Relaxed structures: InGa2AsSb2

Superlattices of InGa2AsSb2 and InGa2PSb2 were built with (0001) interfaces. Each has n planes of As and then n of P, and n was varied. Indices refer to the conventional cell of the ordered crystal (P3m1). Each stands free: its atoms and lattice relaxed, so the two kinds of layer share one in-plane lattice. The two pure crystals are given unstrained, in the same structure.

In2Ga4AsPSb4 (P3m1), 2 + 2 superlattice, relaxed in PBEsol (VASP):
{"group": "P3m1", "cell": {"a": 4.299, "c": 41.92}, "sites": [["As", "1a", 0, 0, 0.5584], ["As", "1a", 0, 0, 0.8107], ["Ga", "1a", 0, 0, 0.0048], ["Ga", "1a", 0, 0, 0.2524], ["Ga", "1a", 0, 0, 0.4999], ["Ga", "1a", 0, 0, 0.7523], ["Ga", "1c", "2/3", "1/3", 0.1681], ["Ga", "1c", "2/3", "1/3", 0.4157], ["Ga", "1c", "2/3", "1/3", 0.6681], ["Ga", "1c", "2/3", "1/3", 0.9205], ["In", "1b", "1/3", "2/3", 0.0795], ["In", "1b", "1/3", "2/3", 0.3271], ["In", "1b", "1/3", "2/3", 0.5795], ["In", "1b", "1/3", "2/3", 0.8319], ["P", "1a", 0, 0, 0.0609], ["P", "1a", 0, 0, 0.3086], ["Sb", "1b", "1/3", "2/3", 0.1469], ["Sb", "1b", "1/3", "2/3", 0.3945], ["Sb", "1b", "1/3", "2/3", 0.6468], ["Sb", "1b", "1/3", "2/3", 0.8991], ["Sb", "1c", "2/3", "1/3", 0.2311], ["Sb", "1c", "2/3", "1/3", 0.4787], ["Sb", "1c", "2/3", "1/3", 0.7311], ["Sb", "1c", "2/3", "1/3", 0.9834]]}

InGa2PSb2 (P3m1), relaxed in PBEsol (VASP):
{"group": "P3m1", "cell": {"a": 4.271, "c": 10.433}, "sites": [["Ga", "1a", 0, 0, 0.0132], ["Ga", "1c", "2/3", "1/3", 0.6727], ["In", "1b", "1/3", "2/3", 0.3146], ["P", "1a", 0, 0, 0.2387], ["Sb", "1b", "1/3", "2/3", 0.5854], ["Sb", "1c", "2/3", "1/3", 0.9255]]}
